W3MoC4 (Imm2)

The starting structure is that of WC (P-6m2), with 1/4 of the W replaced by Mo in one ordered arrangement.

Method
PBEsol: plane-wave DFT (GPAW), gave the structure
MACE-MPA-0: machine-learned potential, relaxed for itself

Computing times, on virtual CPUs of a shared server
Method | k-points | One run
PBEsol (GPAW) | 12×12×12 | 8.9 min on 8 CPUs
MACE-MPA-0 | n/a | under 1 s on 1 CPU
One run is the wall time to compute the 8-atom cell from scratch, at fixed geometry with those k-points, plus any analysis of its bands, orbitals and charges, which differs between methods.

The density of states is a broadened average over interpolated bands, and can be 20% or more from the value at the Fermi level itself. The formation energy's elemental references include diamond-cubic C. The k-mesh alone can make changes of about 3% in the density of states, so its trend here is hardly resolved.

Properties
Property | PBEsol | MACE-MPA-0
Formation energy (eV/atom) | −0.242 | −0.114
Volume per atom (Å³) | 10.25 | 10.25
Bulk modulus (GPa) | n/a | 459
Density of states at E_F (states/eV per atom) | 0.16 | n/a

It has no band gap in PBEsol, and the states at the Fermi level are mainly W d and Mo d.

Stability
At 0 K, MACE-MPA-0 finds no imaginary vibration in a supercell of 32 atoms.

Structure
The crystal is orthorhombic (Imm2). Its primitive cell in POSCAR format:
W3MoC4
1.0
2.8984 0 0
0 5.0139 0
-1.4492 2.5069 5.6437
C Mo W
4 1 3
Direct
0.6249 0.0408 0.2498
0.1248 0.5426 0.2496
0.3751 0.2906 0.7502
0.8752 0.7922 0.7504
0.5 0.5008 0
0 0.9994 0
0.7496 0.2505 0.4993
0.2504 0.7498 0.5007